Relaxed structures: GeSi3

One point defect at a time was put into GeSi3: Si vacancy (site 1 of 9); Ge vacancy (site 2 of 3). The perfect cell has 36 atoms. Its lattice was held, and the atoms relaxed.

GeSi3 (Cm), relaxed in PBE (GPAW):
{"group": "Cm", "cell": {"a": 10.887, "b": 3.911, "c": 12.908, "beta": 90.77}, "sites": [["Ge", "2a", 0.0317, 0, 0.5934], ["Ge", "2a", 0.0694, 0.5, 0.1599], ["Ge", "2a", 0.2573, 0.5, 0.0521], ["Si", "2a", 0.0266, 0, 0.9075], ["Si", "2a", 0.0699, 0.5, 0.3477], ["Si", "2a", 0.24, 0, 0.9402], ["Si", "2a", 0.2476, 0, 0.5538], ["Si", "2a", 0.2585, 0.5, 0.4468], ["Si", "2a", 0.4263, 0, 0.8431], ["Si", "2a", 0.4288, 0, 0.6597], ["Si", "2a", 0.4704, 0.5, 0.4096], ["Si", "2a", 0.4735, 0.5, 0.0864]]}

A neutral Si vacancy (site 1 of 9) in GeSi3 (Cm), 36-atom cell, spin-polarized, relaxed in PBE (GPAW):
35
Lattice="5.4431 5.8672 -0.0367 -5.4431 5.8672 0.0367 -0.0872 0 12.9082" pbc="T T T"
Si -2.602 3.888 0.792
Si 2.839 5.867 0.755
Si -2.602 7.846 0.792
Si -0.283 3.904 1.183
Si 5.166 5.867 1.178
Si -0.283 7.831 1.183
Si 0.804 1.97 2.035
Si 0.782 5.867 2.018
Si 0.804 9.765 2.035
Si 0.668 2.011 4.408
Si 0.656 5.867 4.395
Si 0.668 9.724 4.408
Ge 4.96 5.867 5.05
Ge -0.543 3.969 5.326
Ge -0.543 7.765 5.326
Si 2.647 5.867 5.695
Si -2.941 4.025 5.983
Si -2.941 7.709 5.983
Si 2.62 3.934 7.111
Si 2.62 7.8 7.111
Si -4.894 5.867 7.333
Si 0.284 3.904 7.638
Si 0.284 7.83 7.638
Si -0.703 1.86 8.35
Si -0.703 9.874 8.35
Si -0.599 5.867 8.538
Ge -0.796 1.929 10.795
Ge -0.796 9.805 10.795
Ge -0.809 5.867 10.906
Si 0.229 3.881 11.779
Si -5.223 5.867 11.843
Si 0.229 7.854 11.779
Ge 2.588 3.923 12.192
Ge 2.588 7.811 12.192
Ge -2.88 5.867 12.293
